Relaxed structures: LiCrO2

In LiCrO2, one O atom in 14 was replaced by N, F or P. All runs used one cell of 28 atoms, in which the atoms and the lattice relaxed.

LiCrO2 (R-3m), spin-polarized, not the ground state, relaxed in r2SCAN (VASP):
{"group": "R-3m", "cell": {"a": 2.922, "c": 14.257}, "sites": [["Cr", "3b", 0, 0, 0.5], ["Li", "3a", 0, 0, 0], ["O", "6c", 0, 0, 0.242]]}

N substituting for O in LiCrO2 (R-3m), 1 in 14, spin-polarized, not the ground state, relaxed in r2SCAN (VASP):
{"group": "R3", "cell": {"a": 7.737, "c": 14.238}, "sites": [["Cr", "3a", 0, 0, 0.2124], ["Cr", "9b", 0.0473, 0.8108, 0.8844], ["Cr", "9b", 0.1433, 0.4281, 0.2138], ["Li", "3a", 0, 0, 0.7159], ["Li", "9b", 0.0459, 0.8086, 0.382], ["Li", "9b", 0.1364, 0.4196, 0.7153], ["N", "3a", 0, 0, 0.9462], ["O", "3a", 0, 0, 0.4722], ["O", "9b", 0.0474, 0.8101, 0.6232], ["O", "9b", 0.0489, 0.8106, 0.1375], ["O", "9b", 0.1418, 0.427, 0.4724], ["O", "9b", 0.1436, 0.4303, 0.956]]}

N substituting for O in LiCrO2 (R-3m), 1 in 14, spin-polarized, not the ground state, relaxed in PBEsol (Quantum ESPRESSO):
{"group": "R3", "cell": {"a": 7.7, "c": 14.187}, "sites": [["Cr", "3a", 0, 0, 0.9267], ["Cr", "9b", 0.0472, 0.8114, 0.5991], ["Cr", "9b", 0.1434, 0.4278, 0.928], ["Li", "3a", 0, 0, 0.4304], ["Li", "9b", 0.0479, 0.8093, 0.0962], ["Li", "9b", 0.1408, 0.4245, 0.4293], ["N", "3a", 0, 0, 0.6599], ["O", "3a", 0, 0, 0.1873], ["O", "9b", 0.0476, 0.8103, 0.3369], ["O", "9b", 0.0499, 0.8117, 0.8521], ["O", "9b", 0.1418, 0.4269, 0.1873], ["O", "9b", 0.1435, 0.4304, 0.6697]]}

F substituting for O in LiCrO2 (R-3m), 1 in 14, spin-polarized, not the ground state, relaxed in r2SCAN (VASP):
{"group": "R3", "cell": {"a": 7.782, "c": 14.316}, "sites": [["Cr", "3a", 0, 0, 0.9272], ["Cr", "9b", 0.0488, 0.8032, 0.5916], ["Cr", "9b", 0.1419, 0.4292, 0.9286], ["F", "3a", 0, 0, 0.6895], ["Li", "3a", 0, 0, 0.4276], ["Li", "9b", 0.043, 0.809, 0.094], ["Li", "9b", 0.1339, 0.4185, 0.4302], ["O", "3a", 0, 0, 0.1869], ["O", "9b", 0.0466, 0.8096, 0.3368], ["O", "9b", 0.0556, 0.8168, 0.8512], ["O", "9b", 0.1433, 0.4296, 0.6696], ["O", "9b", 0.1446, 0.4306, 0.1875]]}

F substituting for O in LiCrO2 (R-3m), 1 in 14, spin-polarized, not the ground state, relaxed in PBEsol (Quantum ESPRESSO):
{"group": "R3", "cell": {"a": 7.739, "c": 14.25}, "sites": [["Cr", "3a", 0, 0, 0.7869], ["Cr", "9b", 0.0461, 0.2374, 0.4524], ["Cr", "9b", 0.1368, 0.7153, 0.7893], ["F", "3a", 0, 0, 0.0254], ["Li", "3a", 0, 0, 0.2866], ["Li", "9b", 0.0486, 0.2496, 0.9505], ["Li", "9b", 0.1417, 0.7092, 0.2875], ["O", "3a", 0, 0, 0.5272], ["O", "9b", 0.0471, 0.2357, 0.1931], ["O", "9b", 0.0479, 0.2377, 0.7117], ["O", "9b", 0.1425, 0.7135, 0.0445], ["O", "9b", 0.1476, 0.7198, 0.529]]}

P substituting for O in LiCrO2 (R-3m), 1 in 14, spin-polarized, not the ground state, relaxed in r2SCAN (VASP):
{"group": "R3", "cell": {"a": 7.846, "c": 14.621}, "sites": [["Cr", "3a", 0, 0, 0.7903], ["Cr", "9b", 0.0474, 0.2365, 0.4534], ["Cr", "9b", 0.1417, 0.714, 0.7866], ["Li", "3a", 0, 0, 0.2869], ["Li", "9b", 0.0412, 0.4265, 0.6189], ["Li", "9b", 0.1279, 0.6923, 0.2887], ["O", "3a", 0, 0, 0.5273], ["O", "9b", 0.0432, 0.2321, 0.7148], ["O", "9b", 0.049, 0.2364, 0.193], ["O", "9b", 0.1416, 0.7209, 0.5248], ["O", "9b", 0.1452, 0.7105, 0.0459], ["P", "3a", 0, 0, 0.0173]]}

P substituting for O in LiCrO2 (R-3m), 1 in 14, spin-polarized, not the ground state, relaxed in PBEsol (Quantum ESPRESSO):
{"group": "R3", "cell": {"a": 7.813, "c": 14.529}, "sites": [["Cr", "3a", 0, 0, 0.2091], ["Cr", "9b", 0.0473, 0.8092, 0.8807], ["Cr", "9b", 0.1442, 0.4299, 0.2131], ["Li", "3a", 0, 0, 0.7132], ["Li", "9b", 0.0252, 0.7944, 0.3781], ["Li", "9b", 0.0949, 0.3745, 0.7146], ["O", "3a", 0, 0, 0.4731], ["O", "9b", 0.0436, 0.8116, 0.62], ["O", "9b", 0.0542, 0.8084, 0.1422], ["O", "9b", 0.1447, 0.4347, 0.951], ["O", "9b", 0.1465, 0.4306, 0.4743], ["P", "3a", 0, 0, 0.9828]]}
